Tetragonal Au5In2Sn from first principles

Au5In2Sn was derived from Ag5In2Sn (I4/mmm) by replacing Ag by Au.

How was it computed?
Structure relaxed by r2SCAN in the program VASP. Relaxed separately: PBEsol (VASP) and the machine-learned potential PET-OMat-S.

Computing times, on virtual CPUs of a shared Intel Xeon server
Method | k-points | One run
r2SCAN (VASP) | 7×7×7 | not given
r2SCAN (GPAW) | 7×7×7 | 3.3 min on 8 CPUs
PBEsol (VASP) | 7×7×7 | not given
MS-B86bl (VASP) | 7×7×7 | not given
PET-OMat-S | n/a | under 1 s on 1 CPU
One run is the wall time to compute the 8-atom cell from scratch, at fixed geometry with those k-points, plus any analysis of its bands, orbitals and charges, which differs between methods.

A machine-learned potential finds that this structure, once disturbed, distorts and gains at least 54 meV per atom. The density of states is a broadened average over interpolated bands, and can be 20% or more from the value at the Fermi level itself.

Where are the atoms?
Tetragonal, I4/mmm (No. 139), with a = 7.504 Å, c = 5.713 Å
Au 2a (0, 0, 0), 8f (1/4, 1/4, 1/4)
In 4c (0, 1/2, 0)
Sn 2b (0, 0, 1/2)

What is known of its stability?
At 0 K, PET-OMat-S finds almost no stiffness against one strain.

What does the calculation predict?
Property | Method and value
Formation energy (eV/atom) | r2SCAN gives −0.066, PBEsol gives −0.079, PET-OMat-S gives −0.087
Volume per atom (Å³) | r2SCAN gives 20.10, PBEsol gives 19.41, PET-OMat-S gives 20.66
Density of states at E_F (states/eV per atom) | r2SCAN gives 0.29, PBEsol gives 0.28

It has no band gap in r2SCAN. With 10×10×10 k-points in place of 7×7×7, r2SCAN gives a density of states at E_F of 0.33 states/eV per atom.